Relaxed structures: HfZrTiN3

Biaxial strain was applied to HfZrTiN3 in the (0001) plane. Positive strain is tensile. The atoms and the rest of the lattice relaxed, so that the only stress is the imposed one.

HfZrTiN3 (P3m1), relaxed in r2SCAN (VASP):
{"group": "P3m1", "cell": {"a": 3.158, "c": 15.388}, "sites": [["Hf", "1b", "1/3", "2/3", 0.1579], ["Hf", "1c", "2/3", "1/3", 0.8346], ["N", "1a", 0, 0, 0.2406], ["N", "1a", 0, 0, 0.752], ["N", "1b", "1/3", "2/3", 0.4206], ["N", "1b", "1/3", "2/3", 0.9166], ["N", "1c", "2/3", "1/3", 0.0756], ["N", "1c", "2/3", "1/3", 0.5953], ["Ti", "1a", 0, 0, 0.9963], ["Ti", "1b", "1/3", "2/3", 0.6702], ["Zr", "1a", 0, 0, 0.508], ["Zr", "1c", "2/3", "1/3", 0.3324]]}

HfZrTiN3 (P3m1), relaxed in PBEsol (SIESTA):
{"group": "P3m1", "cell": {"a": 3.144, "c": 15.317}, "sites": [["Hf", "1b", "1/3", "2/3", 0.1581], ["Hf", "1c", "2/3", "1/3", 0.8342], ["N", "1a", 0, 0, 0.2418], ["N", "1a", 0, 0, 0.7506], ["N", "1b", "1/3", "2/3", 0.4205], ["N", "1b", "1/3", "2/3", 0.9176], ["N", "1c", "2/3", "1/3", 0.0745], ["N", "1c", "2/3", "1/3", 0.5955], ["Ti", "1a", 0, 0, 0.9963], ["Ti", "1b", "1/3", "2/3", 0.6703], ["Zr", "1a", 0, 0, 0.508], ["Zr", "1c", "2/3", "1/3", 0.3326]]}

HfZrTiN3 (P3m1), -1.6% biaxial strain in the (0001) plane, relaxed in r2SCAN (VASP):
{"group": "P3m1", "cell": {"a": 3.108, "c": 15.571}, "sites": [["Hf", "1b", "1/3", "2/3", 0.158], ["Hf", "1c", "2/3", "1/3", 0.8346], ["N", "1a", 0, 0, 0.2402], ["N", "1a", 0, 0, 0.7516], ["N", "1b", "1/3", "2/3", 0.4209], ["N", "1b", "1/3", "2/3", 0.9171], ["N", "1c", "2/3", "1/3", 0.0749], ["N", "1c", "2/3", "1/3", 0.596], ["Ti", "1a", 0, 0, 0.9959], ["Ti", "1b", "1/3", "2/3", 0.6706], ["Zr", "1a", 0, 0, 0.508], ["Zr", "1c", "2/3", "1/3", 0.3322]]}

HfZrTiN3 (P3m1), -1.6% biaxial strain in the (0001) plane, relaxed in LDA (VASP):
{"group": "P3m1", "cell": {"a": 3.068, "c": 15.381}, "sites": [["Hf", "1b", "1/3", "2/3", 0.1576], ["Hf", "1c", "2/3", "1/3", 0.8344], ["N", "1a", 0, 0, 0.2412], ["N", "1a", 0, 0, 0.7503], ["N", "1b", "1/3", "2/3", 0.4207], ["N", "1b", "1/3", "2/3", 0.9182], ["N", "1c", "2/3", "1/3", 0.0734], ["N", "1c", "2/3", "1/3", 0.5967], ["Ti", "1a", 0, 0, 0.9959], ["Ti", "1b", "1/3", "2/3", 0.6712], ["Zr", "1a", 0, 0, 0.5083], ["Zr", "1c", "2/3", "1/3", 0.3322]]}

HfZrTiN3 (P3m1), -1.6% biaxial strain in the (0001) plane, relaxed in PBEsol (SIESTA):
{"group": "P3m1", "cell": {"a": 3.094, "c": 15.512}, "sites": [["Hf", "1b", "1/3", "2/3", 0.1582], ["Hf", "1c", "2/3", "1/3", 0.8343], ["N", "1a", 0, 0, 0.2416], ["N", "1a", 0, 0, 0.7501], ["N", "1b", "1/3", "2/3", 0.4206], ["N", "1b", "1/3", "2/3", 0.9181], ["N", "1c", "2/3", "1/3", 0.0739], ["N", "1c", "2/3", "1/3", 0.5961], ["Ti", "1a", 0, 0, 0.9961], ["Ti", "1b", "1/3", "2/3", 0.6706], ["Zr", "1a", 0, 0, 0.5079], ["Zr", "1c", "2/3", "1/3", 0.3325]]}

HfZrTiN3 (P3m1), -0.8% biaxial strain in the (0001) plane, relaxed in r2SCAN (VASP):
{"group": "P3m1", "cell": {"a": 3.133, "c": 15.478}, "sites": [["Hf", "1b", "1/3", "2/3", 0.1579], ["Hf", "1c", "2/3", "1/3", 0.8346], ["N", "1a", 0, 0, 0.2403], ["N", "1a", 0, 0, 0.7518], ["N", "1b", "1/3", "2/3", 0.4208], ["N", "1b", "1/3", "2/3", 0.9168], ["N", "1c", "2/3", "1/3", 0.0752], ["N", "1c", "2/3", "1/3", 0.5957], ["Ti", "1a", 0, 0, 0.9961], ["Ti", "1b", "1/3", "2/3", 0.6704], ["Zr", "1a", 0, 0, 0.5081], ["Zr", "1c", "2/3", "1/3", 0.3323]]}

HfZrTiN3 (P3m1), -0.8% biaxial strain in the (0001) plane, relaxed in LDA (VASP):
{"group": "P3m1", "cell": {"a": 3.093, "c": 15.28}, "sites": [["Hf", "1b", "1/3", "2/3", 0.1576], ["Hf", "1c", "2/3", "1/3", 0.8344], ["N", "1a", 0, 0, 0.2412], ["N", "1a", 0, 0, 0.7506], ["N", "1b", "1/3", "2/3", 0.4207], ["N", "1b", "1/3", "2/3", 0.9179], ["N", "1c", "2/3", "1/3", 0.0737], ["N", "1c", "2/3", "1/3", 0.5964], ["Ti", "1a", 0, 0, 0.996], ["Ti", "1b", "1/3", "2/3", 0.671], ["Zr", "1a", 0, 0, 0.5083], ["Zr", "1c", "2/3", "1/3", 0.3322]]}

HfZrTiN3 (P3m1), -0.8% biaxial strain in the (0001) plane, relaxed in PBEsol (SIESTA):
{"group": "P3m1", "cell": {"a": 3.119, "c": 15.412}, "sites": [["Hf", "1b", "1/3", "2/3", 0.1581], ["Hf", "1c", "2/3", "1/3", 0.8343], ["N", "1a", 0, 0, 0.2417], ["N", "1a", 0, 0, 0.7504], ["N", "1b", "1/3", "2/3", 0.4206], ["N", "1b", "1/3", "2/3", 0.9178], ["N", "1c", "2/3", "1/3", 0.0741], ["N", "1c", "2/3", "1/3", 0.5959], ["Ti", "1a", 0, 0, 0.9961], ["Ti", "1b", "1/3", "2/3", 0.6705], ["Zr", "1a", 0, 0, 0.508], ["Zr", "1c", "2/3", "1/3", 0.3325]]}

HfZrTiN3 (P3m1), +0.8% biaxial strain in the (0001) plane, relaxed in r2SCAN (VASP):
{"group": "P3m1", "cell": {"a": 3.184, "c": 15.298}, "sites": [["Hf", "1b", "1/3", "2/3", 0.1578], ["Hf", "1c", "2/3", "1/3", 0.8345], ["N", "1a", 0, 0, 0.2409], ["N", "1a", 0, 0, 0.7522], ["N", "1b", "1/3", "2/3", 0.4204], ["N", "1b", "1/3", "2/3", 0.9164], ["N", "1c", "2/3", "1/3", 0.0758], ["N", "1c", "2/3", "1/3", 0.595], ["Ti", "1a", 0, 0, 0.9966], ["Ti", "1b", "1/3", "2/3", 0.67], ["Zr", "1a", 0, 0, 0.5081], ["Zr", "1c", "2/3", "1/3", 0.3324]]}

HfZrTiN3 (P3m1), +0.8% biaxial strain in the (0001) plane, relaxed in LDA (VASP):
{"group": "P3m1", "cell": {"a": 3.143, "c": 15.085}, "sites": [["Hf", "1b", "1/3", "2/3", 0.1574], ["Hf", "1c", "2/3", "1/3", 0.8344], ["N", "1a", 0, 0, 0.2415], ["N", "1a", 0, 0, 0.751], ["N", "1b", "1/3", "2/3", 0.4205], ["N", "1b", "1/3", "2/3", 0.9174], ["N", "1c", "2/3", "1/3", 0.0743], ["N", "1c", "2/3", "1/3", 0.5958], ["Ti", "1a", 0, 0, 0.9964], ["Ti", "1b", "1/3", "2/3", 0.6706], ["Zr", "1a", 0, 0, 0.5084], ["Zr", "1c", "2/3", "1/3", 0.3323]]}

HfZrTiN3 (P3m1), +0.8% biaxial strain in the (0001) plane, relaxed in PBEsol (SIESTA):
{"group": "P3m1", "cell": {"a": 3.17, "c": 15.221}, "sites": [["Hf", "1b", "1/3", "2/3", 0.1581], ["Hf", "1c", "2/3", "1/3", 0.8343], ["N", "1a", 0, 0, 0.242], ["N", "1a", 0, 0, 0.7507], ["N", "1b", "1/3", "2/3", 0.4204], ["N", "1b", "1/3", "2/3", 0.9174], ["N", "1c", "2/3", "1/3", 0.0748], ["N", "1c", "2/3", "1/3", 0.5952], ["Ti", "1a", 0, 0, 0.9965], ["Ti", "1b", "1/3", "2/3", 0.6701], ["Zr", "1a", 0, 0, 0.508], ["Zr", "1c", "2/3", "1/3", 0.3327]]}

HfZrTiN3 (P3m1), +1.6% biaxial strain in the (0001) plane, relaxed in r2SCAN (VASP):
{"group": "P3m1", "cell": {"a": 3.209, "c": 15.206}, "sites": [["Hf", "1b", "1/3", "2/3", 0.1577], ["Hf", "1c", "2/3", "1/3", 0.8345], ["N", "1a", 0, 0, 0.2411], ["N", "1a", 0, 0, 0.7523], ["N", "1b", "1/3", "2/3", 0.4202], ["N", "1b", "1/3", "2/3", 0.9162], ["N", "1c", "2/3", "1/3", 0.0761], ["N", "1c", "2/3", "1/3", 0.5946], ["Ti", "1a", 0, 0, 0.9968], ["Ti", "1b", "1/3", "2/3", 0.6698], ["Zr", "1a", 0, 0, 0.5081], ["Zr", "1c", "2/3", "1/3", 0.3325]]}

HfZrTiN3 (P3m1), +1.6% biaxial strain in the (0001) plane, relaxed in LDA (VASP):
{"group": "P3m1", "cell": {"a": 3.168, "c": 14.989}, "sites": [["Hf", "1b", "1/3", "2/3", 0.1573], ["Hf", "1c", "2/3", "1/3", 0.8344], ["N", "1a", 0, 0, 0.2417], ["N", "1a", 0, 0, 0.7512], ["N", "1b", "1/3", "2/3", 0.4203], ["N", "1b", "1/3", "2/3", 0.9172], ["N", "1c", "2/3", "1/3", 0.0746], ["N", "1c", "2/3", "1/3", 0.5954], ["Ti", "1a", 0, 0, 0.9965], ["Ti", "1b", "1/3", "2/3", 0.6705], ["Zr", "1a", 0, 0, 0.5085], ["Zr", "1c", "2/3", "1/3", 0.3324]]}

HfZrTiN3 (P3m1), +1.6% biaxial strain in the (0001) plane, relaxed in PBEsol (SIESTA):
{"group": "P3m1", "cell": {"a": 3.195, "c": 15.128}, "sites": [["Hf", "1b", "1/3", "2/3", 0.1579], ["Hf", "1c", "2/3", "1/3", 0.8342], ["N", "1a", 0, 0, 0.2422], ["N", "1a", 0, 0, 0.7509], ["N", "1b", "1/3", "2/3", 0.4203], ["N", "1b", "1/3", "2/3", 0.9172], ["N", "1c", "2/3", "1/3", 0.075], ["N", "1c", "2/3", "1/3", 0.5949], ["Ti", "1a", 0, 0, 0.9966], ["Ti", "1b", "1/3", "2/3", 0.6699], ["Zr", "1a", 0, 0, 0.5081], ["Zr", "1c", "2/3", "1/3", 0.3328]]}

HfZrTiN3 (P3m1), +1.6% biaxial strain in the (0001) plane, other dimensions held, relaxed in r2SCAN (VASP):
{"group": "P3m1", "cell": {"a": 3.209, "c": 15.388}, "sites": [["Hf", "1b", "1/3", "2/3", 0.1578], ["Hf", "1c", "2/3", "1/3", 0.8346], ["N", "1a", 0, 0, 0.2408], ["N", "1a", 0, 0, 0.7526], ["N", "1b", "1/3", "2/3", 0.4203], ["N", "1b", "1/3", "2/3", 0.916], ["N", "1c", "2/3", "1/3", 0.0764], ["N", "1c", "2/3", "1/3", 0.5946], ["Ti", "1a", 0, 0, 0.9967], ["Ti", "1b", "1/3", "2/3", 0.6697], ["Zr", "1a", 0, 0, 0.508], ["Zr", "1c", "2/3", "1/3", 0.3325]]}

HfZrTiN3 (P3m1), +1.6% biaxial strain in the (0001) plane, other dimensions held, relaxed in LDA (VASP):
{"group": "P3m1", "cell": {"a": 3.168, "c": 15.182}, "sites": [["Hf", "1b", "1/3", "2/3", 0.1575], ["Hf", "1c", "2/3", "1/3", 0.8344], ["N", "1a", 0, 0, 0.2415], ["N", "1a", 0, 0, 0.7514], ["N", "1b", "1/3", "2/3", 0.4204], ["N", "1b", "1/3", "2/3", 0.9171], ["N", "1c", "2/3", "1/3", 0.0748], ["N", "1c", "2/3", "1/3", 0.5954], ["Ti", "1a", 0, 0, 0.9965], ["Ti", "1b", "1/3", "2/3", 0.6704], ["Zr", "1a", 0, 0, 0.5084], ["Zr", "1c", "2/3", "1/3", 0.3324]]}

HfZrTiN3 (P3m1), +1.6% biaxial strain in the (0001) plane, other dimensions held, relaxed in PBEsol (SIESTA):
{"group": "P3m1", "cell": {"a": 3.195, "c": 15.316}, "sites": [["Hf", "1b", "1/3", "2/3", 0.1581], ["Hf", "1c", "2/3", "1/3", 0.8343], ["N", "1a", 0, 0, 0.2419], ["N", "1a", 0, 0, 0.7511], ["N", "1b", "1/3", "2/3", 0.4204], ["N", "1b", "1/3", "2/3", 0.9171], ["N", "1c", "2/3", "1/3", 0.0752], ["N", "1c", "2/3", "1/3", 0.5949], ["Ti", "1a", 0, 0, 0.9966], ["Ti", "1b", "1/3", "2/3", 0.6698], ["Zr", "1a", 0, 0, 0.5079], ["Zr", "1c", "2/3", "1/3", 0.3327]]}
